Relaxed structures: MgPt2Ga

In MgPt2Ga, a fraction x of the Mg atoms was replaced by Cd. Every composition used one cell of 8 atoms with 2 of these sites, and the atoms and the lattice relaxed.

MgPt2Ga (Fmmm), relaxed in r2SCAN (our DFT code):
{"group": "Fmmm", "cell": {"a": 5.734, "b": 5.739, "c": 7.259}, "sites": [["Ga", "4b", 0, 0, 0.5], ["Mg", "4a", 0, 0, 0], ["Pt", "8f", 0.25, 0.25, 0.25]]}

MgPt2Ga (Fmmm), relaxed in PBEsol (our DFT code):
{"group": "Fmmm", "cell": {"a": 5.706, "b": 5.711, "c": 7.26}, "sites": [["Ga", "4b", 0, 0, 0.5], ["Mg", "4a", 0, 0, 0], ["Pt", "8f", 0.25, 0.25, 0.25]]}

MgPt2Ga (Fmmm), relaxed in rev-vdW-DF2 (VASP):
{"group": "Fmmm", "cell": {"a": 5.75, "b": 5.755, "c": 7.298}, "sites": [["Ga", "4b", 0, 0, 0.5], ["Mg", "4a", 0, 0, 0], ["Pt", "8f", 0.25, 0.25, 0.25]]}

MgPt2Ga (Fmmm), relaxed in r2SCAN+rVV10 (VASP):
{"group": "Fmmm", "cell": {"a": 5.72, "b": 5.727, "c": 7.232}, "sites": [["Ga", "4b", 0, 0, 0.5], ["Mg", "4a", 0, 0, 0], ["Pt", "8f", 0.25, 0.25, 0.25]]}

MgPt2Ga (Fmmm), relaxed in OFR2 (VASP):
{"group": "Fmmm", "cell": {"a": 5.703, "b": 5.707, "c": 7.249}, "sites": [["Ga", "4b", 0, 0, 0.5], ["Mg", "4a", 0, 0, 0], ["Pt", "8f", 0.25, 0.25, 0.25]]}

MgCdPt4Ga2 (Cmmm), relaxed in PBEsol (our DFT code):
{"group": "Cmmm", "cell": {"a": 5.732, "b": 7.39, "c": 5.753}, "sites": [["Cd", "2a", 0, 0, 0], ["Ga", "2b", 0, 0.5, 0], ["Ga", "2d", 0, 0, 0.5], ["Mg", "2c", 0, 0.5, 0.5], ["Pt", "8m", 0.25, 0.25, 0.2545]]}

MgCdPt4Ga2 (Cmmm), relaxed in rev-vdW-DF2 (VASP):
{"group": "Cmmm", "cell": {"a": 5.783, "b": 7.442, "c": 5.809}, "sites": [["Cd", "2a", 0, 0, 0], ["Ga", "2b", 0, 0.5, 0], ["Ga", "2d", 0, 0, 0.5], ["Mg", "2c", 0, 0.5, 0.5], ["Pt", "8m", 0.25, 0.25, 0.2556]]}

MgCdPt4Ga2 (Cmmm), relaxed in r2SCAN+rVV10 (VASP):
{"group": "Cmmm", "cell": {"a": 5.757, "b": 7.371, "c": 5.786}, "sites": [["Cd", "2a", 0, 0, 0], ["Ga", "2b", 0, 0.5, 0], ["Ga", "2d", 0, 0, 0.5], ["Mg", "2c", 0, 0.5, 0.5], ["Pt", "8m", 0.25, 0.25, 0.2558]]}

MgCdPt4Ga2 (Cmmm), relaxed in OFR2 (VASP):
{"group": "Cmmm", "cell": {"a": 5.735, "b": 7.389, "c": 5.759}, "sites": [["Cd", "2a", 0, 0, 0], ["Ga", "2b", 0, 0.5, 0], ["Ga", "2d", 0, 0, 0.5], ["Mg", "2c", 0, 0.5, 0.5], ["Pt", "8m", 0.25, 0.25, 0.2554]]}

CdPt2Ga (Fmmm), relaxed in r2SCAN (our DFT code):
{"group": "Fmmm", "cell": {"a": 5.802, "b": 5.806, "c": 7.547}, "sites": [["Cd", "4a", 0, 0, 0], ["Ga", "4b", 0, 0, 0.5], ["Pt", "8f", 0.25, 0.25, 0.25]]}

CdPt2Ga (Fmmm), relaxed in PBEsol (our DFT code):
{"group": "Fmmm", "cell": {"a": 5.759, "b": 5.762, "c": 7.534}, "sites": [["Cd", "4a", 0, 0, 0], ["Ga", "4b", 0, 0, 0.5], ["Pt", "8f", 0.25, 0.25, 0.25]]}

CdPt2Ga (Fmmm), relaxed in rev-vdW-DF2 (VASP):
{"group": "Fmmm", "cell": {"a": 5.813, "b": 5.817, "c": 7.619}, "sites": [["Cd", "4a", 0, 0, 0], ["Ga", "4b", 0, 0, 0.5], ["Pt", "8f", 0.25, 0.25, 0.25]]}

CdPt2Ga (Fmmm), relaxed in OFR2 (VASP):
{"group": "Fmmm", "cell": {"a": 5.769, "b": 5.772, "c": 7.549}, "sites": [["Cd", "4a", 0, 0, 0], ["Ga", "4b", 0, 0, 0.5], ["Pt", "8f", 0.25, 0.25, 0.25]]}
